Relaxed structures: TiCo2Al2

In TiCo2Al2, one Ti atom in 5 was replaced by Zr, Nb or Hf. All runs used one cell of 25 atoms, in which the atoms and the lattice relaxed.

Zr substituting for Ti in TiCo2Al2 (I4/mmm), 1 in 5, spin-polarized, relaxed in PBEsol:
{"group": "I4/m", "cell": {"a": 6.232, "c": 17.021}, "sites": [["Al", "4e", 0, 0, 0.3789], ["Al", "16i", 0.1018, 0.3033, 0.1219], ["Co", "4e", 0, 0, 0.2067], ["Co", "16i", 0.0989, 0.2979, 0.2896], ["Ti", "8h", 0.0909, 0.2981, 0.5], ["Zr", "2a", 0, 0, 0]]}

Zr substituting for Ti in TiCo2Al2 (I4/mmm), 1 in 5, spin-polarized, relaxed in HSE06 (doubtful):
{"group": "I4/m", "cell": {"a": 6.568, "c": 16.476}, "sites": [["Al", "4e", 0, 0, 0.3773], ["Al", "16i", 0.1009, 0.3019, 0.1223], ["Co", "4e", 0, 0, 0.2076], ["Co", "16i", 0.0994, 0.2988, 0.2904], ["Ti", "8h", 0.0905, 0.2976, 0.5], ["Zr", "2a", 0, 0, 0]]}

Nb substituting for Ti in TiCo2Al2 (I4/mmm), 1 in 5, spin-polarized, relaxed in PBEsol:
{"group": "I4/m", "cell": {"a": 6.187, "c": 17.016}, "sites": [["Al", "4e", 0, 0, 0.3801], ["Al", "16i", 0.1006, 0.3009, 0.1202], ["Co", "4e", 0, 0, 0.2078], ["Co", "16i", 0.0995, 0.299, 0.2904], ["Nb", "2a", 0, 0, 0], ["Ti", "8h", 0.097, 0.3007, 0.5]]}

Nb substituting for Ti in TiCo2Al2 (I4/mmm), 1 in 5, spin-polarized, relaxed in HSE06 (doubtful):
{"group": "I4/m", "cell": {"a": 6.538, "c": 16.278}, "sites": [["Al", "4e", 0, 0, 0.3812], ["Al", "16i", 0.1, 0.3001, 0.1198], ["Co", "4e", 0, 0, 0.208], ["Co", "16i", 0.0994, 0.2988, 0.291], ["Nb", "2a", 0, 0, 0], ["Ti", "8h", 0.0992, 0.3031, 0.5]]}

Hf substituting for Ti in TiCo2Al2 (I4/mmm), 1 in 5, spin-polarized, relaxed in PBEsol:
{"group": "I4/m", "cell": {"a": 6.218, "c": 17.049}, "sites": [["Al", "4e", 0, 0, 0.3792], ["Al", "16i", 0.1014, 0.3027, 0.1215], ["Co", "4e", 0, 0, 0.2075], ["Co", "16i", 0.0992, 0.2984, 0.2898], ["Hf", "2a", 0, 0, 0], ["Ti", "8h", 0.0934, 0.2982, 0.5]]}
